Computed properties of ZnSnS2 (P4mm)

ZnSnS2 was derived from CdSnO2 (P4mm; itself made from SnO by substitution) by replacing O by S, then replacing Cd by Zn.

We optimised the atoms and lattice with plane-wave rev-vdW-DF2 in Quantum ESPRESSO, keeping the symmetry. We then ran SCAN (VASP) on the result.

Computing times, on virtual CPUs of a shared server
Method | k-points | One run
rev-vdW-DF2 (Quantum ESPRESSO) | 8×8×10 | 2.1 min on 8 CPUs
SCAN (VASP) | 8×8×10 | not given
HSE06 (VASP) | 4×4×6 | not given
One run is the wall time to compute the 4-atom cell from scratch, at fixed geometry with those k-points, plus any analysis of its bands, orbitals and charges, which differs between methods.

A machine-learned potential finds that this structure, once disturbed, distorts and gains at least 183 meV per atom. The density of states is a broadened average over interpolated bands, and can be 20% or more from the value at the Fermi level itself. The orbitals' densities at the program's own Fermi level add up to more than the rev-vdW-DF2 density of states. Two such values in three are over 10% too low, and some by half. The formation energy's elemental references include the S8 molecule. The Fermi velocity is from interpolated bands, which at times puts it 10 to 20% too low.

Property | Method and value
Formation energy (eV/atom) | rev-vdW-DF2 gives −0.401
Volume per atom (Å³) | rev-vdW-DF2 gives 22.47
Density of states at E_F (states/eV per atom) | rev-vdW-DF2 gives 0.18, SCAN gives 0.11
Mean Fermi velocity (10⁵ m/s) | rev-vdW-DF2 gives 4.3

It has no band gap in rev-vdW-DF2.

At 0 K, local-orbital LDA in the program CP2K finds it unstable against strain.

data_ZnSnS2
_symmetry_space_group_name_H-M 'P4mm'
_symmetry_Int_Tables_number 99
_cell_length_a 4.819
_cell_length_b 4.819
_cell_length_c 3.872
_cell_angle_alpha 90
_cell_angle_beta 90
_cell_angle_gamma 90
loop_
_atom_site_label
_atom_site_fract_x
_atom_site_fract_y
_atom_site_fract_z
S1 0 0.5 0.0814
Zn1 0 0 0.1214
Sn1 0.5 0.5 0.7158